Magnetic moments of EuAg2Sn3Sb (Pnma)

The starting structure is that of SmRh2Sn4 (Pnma), with Sm replaced by Eu, the Sn on one of its sites replaced by Sb, and Rh replaced by Ag.

Method
VASP relaxed the atoms and the lattice in PBE+U, with PBE PAW potentials (Ag, Sn_d, Sb, Eu), a 520 eV cutoff, Gaussian smearing of 0.1 eV, U = 6 eV on Eu f and 2×6×3 k-points along the computed cell's own vectors. The spins are collinear and spin–orbit coupling is left out, so no moment has an orbital part. An atom's moment is the part within a sphere round it, so the atoms' moments needn't add up to the cell's. In a test, a search of spin orders like the one below ended with antiparallel spins for three in four known antiferromagnets, and with parallel ones for seven in eight ferromagnets.

Computing times, on virtual CPUs of a shared server
Method | k-points | Work | Runs | Total CPU time
PBE+U (VASP) | 2×6×3 | 1 cell of 28 atoms, relaxed | 9 | 75 h
A total includes any relaxation, mostly from another method's geometry, and further runs for band edges, spin states, other properties or references, whose cells and meshes can differ.

The PBE+U formation energy is against the pure elements, each relaxed by the same method, and has no fitted corrections. In a test on known compounds, such values lay typically 0.05 eV per atom from measured enthalpies, and over 0.18 in one case of ten. It doesn't show whether the crystal is stable against other compounds.

Structure
The crystal is orthorhombic (Pnma). Its 28-atom cell in JSON:
{"lattice_angstrom": [[20.4228, 0.0, 0.0], [0.0, 4.7643, 0.0], [0.0, 0.0, 7.5747]], "species": ["Ag", "Ag", "Ag", "Ag", "Ag", "Ag", "Ag", "Ag", "Sn", "Sn", "Sn", "Sn", "Sn", "Sn", "Sn", "Sn", "Sn", "Sn", "Sn", "Sn", "Sb", "Sb", "Sb", "Sb", "Eu", "Eu", "Eu", "Eu"], "fractional": [[0.0507, 0.25, 0.237], [0.5507, 0.25, 0.263], [0.9493, 0.75, 0.763], [0.4493, 0.75, 0.737], [0.2822, 0.25, 0.0004], [0.7822, 0.25, 0.4996], [0.7178, 0.75, 0.9996], [0.2178, 0.75, 0.5004], [0.1888, 0.25, 0.2942], [0.6888, 0.25, 0.2058], [0.8112, 0.75, 0.7058], [0.3112, 0.75, 0.7942], [0.1897, 0.25, 0.7035], [0.6897, 0.25, 0.7965], [0.8103, 0.75, 0.2965], [0.3103, 0.75, 0.2035], [0.9317, 0.25, 0.4865], [0.4317, 0.25, 0.0135], [0.0683, 0.75, 0.5135], [0.5683, 0.75, 0.9865], [0.0267, 0.25, 0.833], [0.5267, 0.25, 0.667], [0.9733, 0.75, 0.167], [0.4733, 0.75, 0.333], [0.8643, 0.25, 0.006], [0.3643, 0.25, 0.494], [0.1357, 0.75, 0.994], [0.6357, 0.75, 0.506]]}

Spin moments in μB, in the same order of atoms:
PBE+U: 0.00 0.00 0.00 0.00 0.00 0.00 0.00 0.00 −0.01 −0.01 −0.01 −0.01 0.00 0.00 0.00 0.00 0.00 0.00 0.00 0.00 0.00 0.00 0.00 0.00 6.75 6.75 6.75 6.75

Results
Property | Method and value
Net spin moment of the 28-atom cell | PBE+U gives 28.34 μB
Formation energy | PBE+U gives −0.222 eV/atom
Volume | PBE+U gives 26.32 Å³ per atom

In PBE+U the state given has parallel spins, and no gap or one of under 0.1 eV. Its spins started with sizes of 7 μB on Eu. The crystal was first relaxed from a start with parallel spins, and two other patterns of signs were then tried at that geometry. The first state is the one given. The nearest other had antiparallel spins that cancel, and lay within 1 meV per atom of Eu of it, above or below. So small a difference leaves the true order open. The relaxation kept the symmetry of the atoms and their starting spins. Any distortions of under 0.02 Å were then averaged out.